Relaxed structures: Hf3ZrTi2N6

In Hf3ZrTi2N6, one Ti atom in 4 was replaced by V, Nb or Ru. All runs used one cell of 24 atoms, in which the atoms and the lattice relaxed.

Hf3ZrTi2N6 (P-1), relaxed in PBEsol:
{"group": "P-1", "cell": {"a": 3.135, "b": 5.408, "c": 8.269, "alpha": 71.12, "beta": 79.08, "gamma": 89.98}, "sites": [["Hf", "1c", 0, 0.5, 0], ["Hf", "2i", 0.3316, 0.1686, 0.3368], ["N", "2i", 0.0872, 0.9203, 0.8257], ["N", "2i", 0.2517, 0.7416, 0.4968], ["N", "2i", 0.4134, 0.5808, 0.1733], ["Ti", "2i", 0.169, 0.3383, 0.662], ["Zr", "1d", 0.5, 0, 0]]}

V substituting for Ti in Hf3ZrTi2N6 (P-1), 1 in 4, spin-polarized, relaxed in r2SCAN:
24
Lattice="-1.7973 3.1603 5.1329 1.7983 3.1572 -5.1306 -8.1736 -1.5807 -0.03" pbc="T T T"
N -2.762 3.168 -3.837
V -4.231 1.579 -3.418
N -5.729 3.169 -2.995
Hf -7.272 1.585 -2.595
N -0.649 1.581 -2.159
Ti -2.147 3.185 -1.739
N -3.6 1.578 -1.316
Hf -5.117 0 -0.893
Hf -5.117 3.157 -0.89
N -6.602 4.739 -0.458
N -6.595 1.576 -0.446
Zr -8.171 0.003 -0.028
Zr -8.171 3.154 -0.029
N -1.575 -0.007 0.414
N -1.572 3.165 0.416
Hf -3.031 1.58 0.86
Hf -3.067 4.737 0.87
N -4.563 3.146 1.295
Ti -6.006 1.576 1.717
N -7.535 3.147 2.139
Hf -0.924 3.154 2.56
N -2.452 1.578 2.972
Ti -3.948 3.131 3.386
N -5.408 1.58 3.812

V substituting for Ti in Hf3ZrTi2N6 (P-1), 1 in 4, spin-polarized, relaxed in PBEsol:
24
Lattice="-1.7865 3.1328 5.0932 1.7864 3.1318 -5.0927 -8.0987 -1.566 -0.0212" pbc="T T T"
N -2.757 3.136 -3.788
V -4.178 1.566 -3.371
N -5.655 3.139 -2.975
Hf -7.192 1.566 -2.569
N -0.651 1.567 -2.135
Ti -2.145 3.122 -1.74
N -3.559 1.567 -1.324
Hf -5.068 0.002 -0.878
Hf -5.068 3.131 -0.876
N -6.542 1.567 -0.422
N -6.54 4.698 -0.425
Zr -8.089 -0.003 -0.015
Zr -8.089 3.136 -0.014
N -1.557 -0.002 0.401
N -1.553 3.135 0.402
Hf -3.021 1.565 0.852
Hf -3.046 4.699 0.858
N -4.543 3.127 1.305
Ti -5.965 1.567 1.707
N -7.442 3.125 2.118
Hf -0.903 3.133 2.545
N -2.442 1.565 2.956
Ti -3.93 3.14 3.354
N -5.349 1.566 3.765

Nb substituting for Ti in Hf3ZrTi2N6 (P-1), 1 in 4, relaxed in r2SCAN:
24
Lattice="-1.8125 3.1666 5.1543 1.8127 3.1667 -5.1543 -8.1875 -1.5835 -0.0109" pbc="T T T"
Nb -4.232 1.582 -3.413
Hf -7.272 1.582 -2.591
N -0.645 1.589 -2.168
Ti -2.176 3.155 -1.763
N -3.594 1.584 -1.271
Hf -5.124 0.003 -0.884
Hf -5.125 3.164 -0.882
N -6.616 1.584 -0.432
Zr -8.185 -0.005 -0.006
Zr -8.181 3.172 -0.003
N -1.574 -0.005 0.419
N -1.567 3.172 0.417
Hf -3.046 1.582 0.871
Hf -3.063 4.751 0.865
N -4.551 0.035 1.3
N -4.55 3.132 1.301
Ti -6.024 1.585 1.745
N -7.567 0.044 2.168
N -7.57 3.122 2.168
Hf -0.917 3.168 2.577
N -2.459 1.577 2.994
Ti -3.983 3.175 3.398
N -5.423 1.582 3.832
N -8.432 1.583 4.678

Nb substituting for Ti in Hf3ZrTi2N6 (P-1), 1 in 4, relaxed in PBEsol:
24
Lattice="-1.8009 3.1446 5.1183 1.8009 3.1449 -5.1184 -8.1366 -1.5725 -0.0115" pbc="T T T"
Nb -4.202 1.572 -3.393
Hf -7.234 1.571 -2.57
N -0.653 1.576 -2.147
Ti -2.153 3.137 -1.745
N -3.564 1.573 -1.282
Hf -5.091 0.001 -0.872
Hf -5.092 3.144 -0.872
N -6.577 1.573 -0.418
Zr -8.136 -0.002 -0.01
Zr -8.133 3.147 -0.008
N -1.559 -0.004 0.406
N -1.556 3.149 0.403
Hf -3.032 1.571 0.862
Hf -3.043 4.718 0.856
N -4.534 0.031 1.307
N -4.534 3.113 1.306
Ti -5.992 1.574 1.726
N -7.507 0.035 2.144
N -7.509 3.109 2.145
Hf -0.91 3.146 2.559
N -2.454 1.568 2.978
Ti -3.948 3.15 3.378
N -5.379 1.571 3.79
N -8.384 1.573 4.661

Ru substituting for Ti in Hf3ZrTi2N6 (P-1), 1 in 4, relaxed in r2SCAN:
24
Lattice="-1.785 3.1701 5.122 1.7853 3.1611 -5.1164 -8.1837 -1.5832 -0.0544" pbc="T T T"
Ru -4.282 1.578 -3.429
Hf 0.892 3.187 -2.558
N -0.646 1.588 -2.15
Ti -2.134 3.268 -1.733
N -3.594 1.585 -1.323
Hf -5.118 0.004 -0.928
Hf -5.124 3.163 -0.915
N -6.587 1.578 -0.469
Zr -8.177 0.011 -0.047
Zr -0.001 4.739 -0.004
N -1.587 -0.014 0.408
N -1.576 3.18 0.414
Hf -2.989 1.582 0.85
Hf -3.086 4.746 0.875
N -4.573 0.023 1.286
N -4.577 3.14 1.29
Ti -5.989 1.573 1.71
N -7.532 0.052 2.114
N -7.557 3.126 2.117
Hf -0.98 3.149 2.549
N -2.435 1.572 2.954
Ti -3.916 3.065 3.376
N -5.415 1.587 3.81
N -8.39 1.594 4.621

Ru substituting for Ti in Hf3ZrTi2N6 (P-1), 1 in 4, relaxed in PBEsol:
24
Lattice="-1.7711 3.1479 5.0849 1.7715 3.1387 -5.0791 -8.1266 -1.5722 -0.0563" pbc="T T T"
N -2.787 3.152 -3.787
Ru -4.271 1.567 -3.4
Hf -7.235 1.585 -2.596
N -0.656 1.577 -2.128
Ti -2.116 3.218 -1.712
N -3.551 1.573 -1.339
Hf -5.077 0.003 -0.918
Hf -5.082 3.14 -0.908
N -6.545 1.569 -0.456
Zr -8.119 0.008 -0.05
Zr 0 4.707 -0.003
N -1.57 -0.009 0.397
N -1.56 3.152 0.403
Hf -2.982 1.571 0.845
Hf -3.062 4.712 0.861
N -4.561 3.129 1.295
Ti -5.956 1.569 1.686
N -7.471 0.052 2.091
N -7.489 3.101 2.092
Hf -0.967 3.133 2.528
N -2.425 1.563 2.936
Ti -3.885 3.069 3.359
N -5.358 1.575 3.76
N -8.331 1.58 4.598
